Relaxed structures: SnSi2Ge3

In SnSi2Ge3, one Sn atom in 5 was replaced by In or Bi. All runs used one cell of 30 atoms, in which the atoms and the lattice relaxed.

In substituting for Sn in SnSi2Ge3 (I-4m2), 1 in 5, relaxed in PBEsol (GPAW):
{"group": "I-4", "cell": {"a": 8.994, "c": 17.473}, "sites": [["Ge", "2d", 0, 0.5, 0.75], ["Ge", "4f", 0, 0.5, 0.0939], ["Ge", "8g", 0.0979, 0.1965, 0.9051], ["Ge", "8g", 0.0991, 0.2002, 0.2497], ["Ge", "8g", 0.1007, 0.2004, 0.5937], ["In", "2a", 0, 0, 0], ["Si", "4e", 0, 0, 0.3288], ["Si", "8g", 0.0994, 0.6997, 0.8283], ["Si", "8g", 0.1016, 0.7, 0.1714], ["Sn", "8g", 0.1024, 0.6985, 0.501]]}

Bi substituting for Sn in SnSi2Ge3 (I-4m2), 1 in 5, relaxed in PBEsol (GPAW):
{"group": "I-4", "cell": {"a": 9.079, "c": 17.365}, "sites": [["Bi", "2a", 0, 0, 0], ["Ge", "2d", 0, 0.5, 0.75], ["Ge", "4f", 0, 0.5, 0.0942], ["Ge", "8g", 0.0989, 0.2001, 0.5943], ["Ge", "8g", 0.0995, 0.1994, 0.2502], ["Ge", "8g", 0.1041, 0.2086, 0.9024], ["Si", "4e", 0, 0, 0.3287], ["Si", "8g", 0.0994, 0.6984, 0.1723], ["Si", "8g", 0.1021, 0.6992, 0.8278], ["Sn", "8g", 0.0989, 0.7009, 0.4989]]}
